Trigonal BaPbTe2 from first principles

This crystal was built from SrPbTe2 (R-3m) by replacing Sr by Ba.

Structure relaxed by r2SCAN in our DFT code. Also run on that structure: the hybrid HSE06 (VASP). Relaxed separately: PBEsol (our DFT code).

Computing times, on virtual CPUs of a shared AMD EPYC server
Method | k-points | One run
r2SCAN (our DFT code) | 8×8×8 | 43 s on 1 CPU
r2SCAN (VASP) | 8×8×8 | not given
PBEsol (our DFT code) | 8×8×8 | 35 s on 1 CPU
rSCAN (VASP) | 8×8×8 | not given
MS1 (VASP) | 8×8×8 | not given
HISS (our DFT code) | 5×5×5 | 35 s on 2 CPUs
HSE06 (VASP) | 5×5×5 | not given
One run is the wall time to compute the 4-atom cell from scratch, at fixed geometry with those k-points, plus any analysis of its bands, orbitals and charges, which differs between methods.

Spin-orbit coupling is left out of the properties listed below, though the crystal holds Pb and Te. For the thermal conductivity, force constants were fitted to randomly displaced supercells, with k-meshes of their own, for the phonons' Boltzmann equation with three-phonon, four-phonon and isotope scattering. The crystal is perfect, ordered and at its 0 K volume, and conduction and scattering by electrons are left out. With r2SCAN or PBEsol, half of about 90 measured crystals came within a fifth and nine in ten within a factor of 2, not counting the softest and most anharmonic, for which no value is given. Heat that tunnels between modes is added, by Wigner's formula. Where vibrations are sensitive to thermal motion, as here, PBEsol has typically come out a sixth too low.

data_BaPbTe2
_symmetry_space_group_name_H-M 'R-3m'
_symmetry_Int_Tables_number 166
_cell_length_a 4.813
_cell_length_b 4.813
_cell_length_c 23.589
_cell_angle_alpha 90
_cell_angle_beta 90
_cell_angle_gamma 120
loop_
_atom_site_label
_atom_site_fract_x
_atom_site_fract_y
_atom_site_fract_z
Ba1 0 0 0
Te1 0 0 0.2441
Pb1 0 0 0.5

Property | Method and value
Band gap (eV) | r2SCAN gives 2.02, HSE06 gives 2.23, PBEsol gives 1.57
Formation energy (eV/atom) | r2SCAN gives −1.286, PBEsol gives −1.054
Volume per atom (Å³) | r2SCAN gives 39.44, PBEsol gives 37.60
Mean lattice thermal conductivity at 300 K (W/(m K)) | r2SCAN gives 0.89, PBEsol gives 1.56

In r2SCAN the gap is direct; the valence edge is mainly Te p; the conduction edge is mainly Pb p.

At 0 K, r2SCAN finds no imaginary vibration at the zone centre.